Relaxed structures: HfZrPdPtSi2

Films of HfZrPdPtSi2 with (010) faces were cut to different thicknesses. Each has the bulk's composition, and bare surfaces. Indices refer to the conventional cell of the ordered crystal (Pmc21). The in-plane lattice was held at the bulk's, and all atoms relaxed.

HfZrPdPtSi2 (Pmc21), relaxed in PBEsol (VASP):
{"group": "Pmc2_1", "cell": {"a": 3.866, "b": 7.533, "c": 6.551}, "sites": [["Hf", "2a", 0, 0.0715, 0.5263], ["Pd", "2a", 0, 0.3101, 0.1438], ["Pt", "2b", 0.5, 0.1847, 0.856], ["Si", "2a", 0, 0.3731, 0.7614], ["Si", "2b", 0.5, 0.1272, 0.2383], ["Zr", "2b", 0.5, 0.4287, 0.4742]]}

The (010) surface of HfZrPdPtSi2 (Pmc21), 7.5 Å film, relaxed in PBEsol (VASP):
12
Lattice="6.5514 0 0 0 3.8659 0 0 0 19.4596" pbc="T T F"
Zr 6.431 1.933 6.659
Si 1.811 0 6.849
Pd 4.25 0 7.426
Pt 2.272 1.933 8.347
Si 4.757 1.933 8.798
Hf 0.133 0 9.16
Hf 3.408 0 10.3
Si 1.482 1.933 10.662
Pt 5.548 1.933 11.112
Pd 0.975 0 12.034
Si 5.086 0 12.611
Zr 3.155 1.933 12.801

The (010) surface of HfZrPdPtSi2 (Pmc21), 15.1 Å film, relaxed in PBEsol (VASP):
24
Lattice="6.5514 0 0 0 3.8659 0 0 0 26.9932" pbc="T T F"
Zr 6.448 1.933 6.644
Si 1.771 0 6.871
Pd 4.234 0 7.441
Pt 2.301 1.933 8.348
Si 4.785 1.933 8.778
Hf 0.174 0 9.193
Hf 3.424 0 10.286
Si 1.559 1.933 10.681
Pt 5.598 1.933 11.107
Pd 0.93 0 12.067
Si 4.984 0 12.54
Zr 3.099 1.933 12.954
Zr 6.375 1.933 14.039
Si 1.708 0 14.453
Pd 4.206 0 14.926
Pt 2.323 1.933 15.886
Si 4.835 1.933 16.312
Hf 0.148 0 16.707
Hf 3.45 0 17.801
Si 1.509 1.933 18.216
Pt 5.577 1.933 18.645
Pd 0.958 0 19.553
Si 5.046 0 20.122
Zr 3.173 1.933 20.349

The (010) surface of HfZrPdPtSi2 (Pmc21), 22.6 Å film, relaxed in PBEsol (VASP):
36
Lattice="6.5514 0 0 0 3.8659 0 0 0 34.5269" pbc="T T F"
Zr 6.45 1.933 6.644
Si 1.775 0 6.869
Pd 4.237 0 7.444
Pt 2.305 1.933 8.346
Si 4.786 1.933 8.779
Hf 0.176 0 9.192
Hf 3.425 0 10.288
Si 1.561 1.933 10.681
Pt 5.603 1.933 11.107
Pd 0.933 0 12.068
Si 4.985 0 12.54
Zr 3.105 1.933 12.953
Zr 6.374 1.933 14.035
Si 1.709 0 14.453
Pd 4.215 0 14.926
Pt 2.325 1.933 15.869
Si 4.832 1.933 16.308
Hf 0.167 0 16.726
Hf 3.443 0 17.801
Si 1.556 1.933 18.219
Pt 5.601 1.933 18.658
Pd 0.939 0 19.601
Si 4.985 0 20.074
Zr 3.098 1.933 20.492
Zr 6.381 1.933 21.574
Si 1.71 0 21.986
Pd 4.209 0 22.459
Pt 2.327 1.933 23.42
Si 4.836 1.933 23.846
Hf 0.149 0 24.239
Hf 3.452 0 25.335
Si 1.51 1.933 25.748
Pt 5.58 1.933 26.181
Pd 0.961 0 27.083
Si 5.051 0 27.658
Zr 3.174 1.933 27.883
